Relaxed structures: SiO2

Hydrostatic pressure was applied to SiO2. The atoms and the lattice relaxed at each pressure.

SiO2 (I-42d), at 2.5 GPa, relaxed in PBE (VASP):
{"group": "I-42d", "cell": {"a": 4.825, "c": 7.329}, "sites": [["O", "8d", 0.1221, 0.25, 0.125], ["Si", "4a", 0, 0, 0]]}

SiO2 (I-42d), at 5 GPa, relaxed in PBE (VASP):
{"group": "I-42d", "cell": {"a": 4.644, "c": 7.323}, "sites": [["O", "8d", 0.1449, 0.25, 0.125], ["Si", "4a", 0, 0, 0]]}

SiO2 (I-42d), at 7.5 GPa, relaxed in PBE (VASP):
{"group": "I-42d", "cell": {"a": 4.485, "c": 7.36}, "sites": [["O", "8d", 0.1625, 0.25, 0.125], ["Si", "4a", 0, 0, 0]]}
